Relaxed structures: CsRbCl2

In CsRbCl2, every Cl atom was replaced by F, Br or I. Each began in the structure of CsRbCl2, and the atoms and the lattice relaxed within its symmetry.

CsRbCl2 (P4/mmm), relaxed in AM05 (Quantum ESPRESSO):
{"group": "P4/mmm", "cell": {"a": 5.753, "c": 4.069}, "sites": [["Cl", "2e", 0, 0.5, 0.5], ["Cs", "1a", 0, 0, 0], ["Rb", "1c", 0.5, 0.5, 0]]}

CsRbCl2 (P4/mmm), relaxed in PBE+D3(BJ) (CP2K):
{"group": "P4/mmm", "cell": {"a": 5.735, "c": 4.06}, "sites": [["Cl", "2e", 0, 0.5, 0.5], ["Cs", "1a", 0, 0, 0], ["Rb", "1c", 0.5, 0.5, 0]]}

CsRbF2 (P4/mmm), unstable to distortion according to a learned potential, relaxed in PBEsol (GPAW):
{"group": "P4/mmm", "cell": {"a": 4.927, "c": 3.503}, "sites": [["Cs", "1a", 0, 0, 0], ["F", "2e", 0, 0.5, 0.5], ["Rb", "1c", 0.5, 0.5, 0]]}

CsRbF2 (P4/mmm), unstable to distortion according to a learned potential, relaxed in AM05 (Quantum ESPRESSO):
{"group": "P4/mmm", "cell": {"a": 5.001, "c": 3.551}, "sites": [["Cs", "1a", 0, 0, 0], ["F", "2e", 0, 0.5, 0.5], ["Rb", "1c", 0.5, 0.5, 0]]}

CsRbF2 (P4/mmm), unstable to distortion according to a learned potential, relaxed in PBE+D3(BJ) (CP2K):
{"group": "P4/mmm", "cell": {"a": 5.03, "c": 3.575}, "sites": [["Cs", "1a", 0, 0, 0], ["F", "2e", 0, 0.5, 0.5], ["Rb", "1c", 0.5, 0.5, 0]]}

CsRbBr2 (P4/mmm), relaxed in PBEsol (GPAW):
{"group": "P4/mmm", "cell": {"a": 5.902, "c": 4.171}, "sites": [["Br", "2e", 0, 0.5, 0.5], ["Cs", "1a", 0, 0, 0], ["Rb", "1c", 0.5, 0.5, 0]]}

CsRbBr2 (P4/mmm), relaxed in AM05 (Quantum ESPRESSO):
{"group": "P4/mmm", "cell": {"a": 6.02, "c": 4.256}, "sites": [["Br", "2e", 0, 0.5, 0.5], ["Cs", "1a", 0, 0, 0], ["Rb", "1c", 0.5, 0.5, 0]]}

CsRbBr2 (P4/mmm), relaxed in PBE+D3(BJ) (CP2K):
{"group": "P4/mmm", "cell": {"a": 5.987, "c": 4.234}, "sites": [["Br", "2e", 0, 0.5, 0.5], ["Cs", "1a", 0, 0, 0], ["Rb", "1c", 0.5, 0.5, 0]]}

CsRbI2 (P4/mmm), relaxed in AM05 (Quantum ESPRESSO):
{"group": "P4/mmm", "cell": {"a": 6.421, "c": 4.538}, "sites": [["Cs", "1a", 0, 0, 0], ["I", "2e", 0, 0.5, 0.5], ["Rb", "1c", 0.5, 0.5, 0]]}

CsRbI2 (P4/mmm), relaxed in PBE+D3(BJ) (CP2K):
{"group": "P4/mmm", "cell": {"a": 6.365, "c": 4.498}, "sites": [["Cs", "1a", 0, 0, 0], ["I", "2e", 0, 0.5, 0.5], ["Rb", "1c", 0.5, 0.5, 0]]}

CsRbBr2 (P4/mmm), held on the lattice of CsRbCl2, relaxed in PBEsol (GPAW):
{"group": "P4/mmm", "cell": {"a": 5.644, "c": 3.991}, "sites": [["Br", "2e", 0, 0.5, 0.5], ["Cs", "1a", 0, 0, 0], ["Rb", "1c", 0.5, 0.5, 0]]}

CsRbBr2 (P4/mmm), held on the lattice of CsRbCl2, relaxed in AM05 (Quantum ESPRESSO):
{"group": "P4/mmm", "cell": {"a": 5.753, "c": 4.069}, "sites": [["Br", "2e", 0, 0.5, 0.5], ["Cs", "1a", 0, 0, 0], ["Rb", "1c", 0.5, 0.5, 0]]}

CsRbBr2 (P4/mmm), held on the lattice of CsRbCl2, relaxed in PBE+D3(BJ) (CP2K):
{"group": "P4/mmm", "cell": {"a": 5.735, "c": 4.06}, "sites": [["Br", "2e", 0, 0.5, 0.5], ["Cs", "1a", 0, 0, 0], ["Rb", "1c", 0.5, 0.5, 0]]}
